Relaxed structures: MgCl2

In a sheet of MgCl2, every Mg atom was replaced by Mn, Zn or Cd. Each began in the structure of MgCl2, and the atoms and the in-plane lattice relaxed within its symmetry.

A sheet of MgCl2, relaxed in PBE (VASP):
3
Lattice="3.664 0 0 -1.832 3.1731 0 0 0 15.7531" pbc="T T F"
Cl 0 2.115 6.503
Mg 0 0 7.877
Cl 1.832 1.058 9.251

A sheet of MgCl2, relaxed in PBE+D3(BJ) (GPAW):
3
Lattice="3.6151 0 0 -1.8075 3.1307 0 0 0 15.7531" pbc="T T F"
Cl 0 2.087 6.491
Mg 0 0 7.877
Cl 1.808 1.044 9.262

A sheet of MgCl2, relaxed in r2SCAN (GPAW):
3
Lattice="3.6374 0 0 -1.8187 3.15 0 0 0 15.7531" pbc="T T F"
Cl 0 2.1 6.507
Mg 0 0 7.877
Cl 1.819 1.05 9.246

A sheet of MnCl2, spin-polarized, relaxed in PBE (VASP):
3
Lattice="3.7064 0 0 -1.8532 3.2098 0 0 0 15.8922" pbc="T T F"
Cl 0 2.14 6.558
Mn 0 0 7.946
Cl 1.853 1.07 9.334

A sheet of MnCl2, spin-polarized, relaxed in WC (SIESTA):
3
Lattice="3.6318 0 0 -1.8159 3.1453 0 0 0 15.8922" pbc="T T F"
Cl 0 2.097 6.548
Mn 0 0 7.946
Cl 1.816 1.048 9.345

A sheet of ZnCl2, relaxed in PBE (VASP):
3
Lattice="3.5997 0 0 -1.7998 3.1174 0 0 0 15.7927" pbc="T T F"
Cl 0 2.078 6.526
Zn 0 0 7.896
Cl 1.8 1.039 9.267

A sheet of ZnCl2, relaxed in WC (SIESTA):
3
Lattice="3.5319 0 0 -1.7659 3.0587 0 0 0 15.7927" pbc="T T F"
Cl 0 2.039 6.521
Zn 0 0 7.896
Cl 1.766 1.02 9.272

A sheet of CdCl2, relaxed in PBE (VASP):
3
Lattice="3.908 0 0 -1.954 3.3844 0 0 0 16.025" pbc="T T F"
Cl 0 2.256 6.572
Cd 0 0 8.012
Cl 1.954 1.128 9.453

A sheet of CdCl2, relaxed in r2SCAN (GPAW):
3
Lattice="3.8473 0 0 -1.9236 3.3318 0 0 0 16.025" pbc="T T F"
Cl 0 2.221 6.574
Cd 0 0 8.012
Cl 1.924 1.111 9.451

A sheet of CdCl2, relaxed in WC (SIESTA):
3
Lattice="3.8083 0 0 -1.9042 3.2981 0 0 0 16.025" pbc="T T F"
Cl 0 2.199 6.56
Cd 0 0 8.012
Cl 1.904 1.099 9.465

A sheet of MnCl2, held on the lattice of MgCl2, spin-polarized, relaxed in PBE (VASP):
3
Lattice="3.6639 0 0 -1.8319 3.173 0 0 0 15.7531" pbc="T T F"
Cl 0 2.115 6.469
Mn 0 0 7.877
Cl 1.832 1.058 9.284

A sheet of MnCl2, held on the lattice of MgCl2, spin-polarized, relaxed in WC (SIESTA):
3
Lattice="3.6354 0 0 -1.8177 3.1484 0 0 0 15.7531" pbc="T T F"
Cl 0 2.099 6.48
Mn 0 0 7.877
Cl 1.818 1.049 9.273
